Relaxed structures: ZrSn3Se8

In ZrSn3Se8, a fraction x of the Se atoms was replaced by Te. Every composition used one cell of 12 atoms with 8 of these sites, and the atoms and the lattice relaxed.

ZrSn3Se8 (P2/m), relaxed in rVV10 (our DFT code):
{"group": "P2/m", "cell": {"a": 6.074, "b": 7.83, "c": 6.815, "beta": 90.58}, "sites": [["Se", "2m", 0.264, 0, 0.1724], ["Se", "2n", 0.2636, 0.5, 0.1712], ["Se", "4o", 0.2654, 0.2457, 0.665], ["Sn", "1f", 0, 0.5, 0.5], ["Sn", "2i", 0, 0.2484, 0], ["Zr", "1c", 0, 0, 0.5]]}

ZrSn3Se8 (P2/m), relaxed in r2SCAN+rVV10 (our DFT code):
{"group": "P2/m", "cell": {"a": 6.255, "b": 7.647, "c": 6.629, "beta": 90.39}, "sites": [["Se", "2m", 0.253, 0, 0.1663], ["Se", "2n", 0.2489, 0.5, 0.1703], ["Se", "4o", 0.2538, 0.2493, 0.6673], ["Sn", "1f", 0, 0.5, 0.5], ["Sn", "2i", 0, 0.2485, 0], ["Zr", "1c", 0, 0, 0.5]]}

ZrSn3Se8 (P2/m), relaxed in LDA (CP2K):
{"group": "P2/m", "cell": {"a": 5.916, "b": 7.581, "c": 6.603, "beta": 90.66}, "sites": [["Se", "2m", 0.2654, 0, 0.1709], ["Se", "2n", 0.2623, 0.5, 0.1722], ["Se", "4o", 0.267, 0.2471, 0.6664], ["Sn", "1f", 0, 0.5, 0.5], ["Sn", "2i", 0, 0.2483, 0], ["Zr", "1c", 0, 0, 0.5]]}

ZrSn3TeSe7 (Pm), relaxed in r2SCAN+rVV10 (our DFT code):
{"group": "Pm", "cell": {"a": 6.358, "b": 7.71, "c": 6.726, "beta": 91.36}, "sites": [["Se", "1a", 0.7453, 0, 0.8388], ["Se", "1b", 0.2491, 0.5, 0.1748], ["Se", "1b", 0.7591, 0.5, 0.8263], ["Se", "2c", 0.2424, 0.2456, 0.6638], ["Se", "2c", 0.7505, 0.2534, 0.3249], ["Sn", "1b", 0.0053, 0.5, 0.4983], ["Sn", "2c", 0.0091, 0.2532, 0.9957], ["Te", "1a", 0.276, 0, 0.1793], ["Zr", "1a", 0.9612, 0, 0.5136]]}

ZrSn3Te5Se3 (P1), relaxed in LDA (CP2K):
12
Lattice="5.8665 0.1426 -0.0215 0.1929 8.1216 -0.0704 -0.0274 -0.0609 7.089" pbc="T T T"
Sn 0.083 2.049 0.021
Sn 0.211 6.144 0.053
Se 4.324 0.191 1.135
Te 4.179 4.246 1.117
Te 1.795 1.921 2.414
Se 1.531 6.103 2.427
Zr 5.733 0.142 3.311
Sn 5.881 4.062 3.541
Se 4.441 1.989 4.692
Te 4.275 6.329 4.654
Te 1.826 8.044 5.694
Te 1.845 4.001 5.869

ZrSn3Te8 (P2/m), relaxed in rVV10 (our DFT code):
{"group": "P2/m", "cell": {"a": 6.017, "b": 8.748, "c": 7.625, "beta": 94.89}, "sites": [["Sn", "1f", 0, 0.5, 0.5], ["Sn", "2i", 0, 0.2547, 0], ["Te", "2m", 0.2735, 0, 0.8274], ["Te", "2n", 0.306, 0.5, 0.8463], ["Te", "4o", 0.2869, 0.2367, 0.3546], ["Zr", "1c", 0, 0, 0.5]]}

ZrSn3Te8 (P2/m), relaxed in LDA (CP2K):
{"group": "P2/m", "cell": {"a": 5.887, "b": 8.352, "c": 7.341, "beta": 90.98}, "sites": [["Sn", "1f", 0, 0.5, 0.5], ["Sn", "2i", 0, 0.2519, 0], ["Te", "2m", 0.2823, 0, 0.8211], ["Te", "2n", 0.2977, 0.5, 0.8351], ["Te", "4o", 0.2857, 0.2391, 0.341], ["Zr", "1c", 0, 0, 0.5]]}
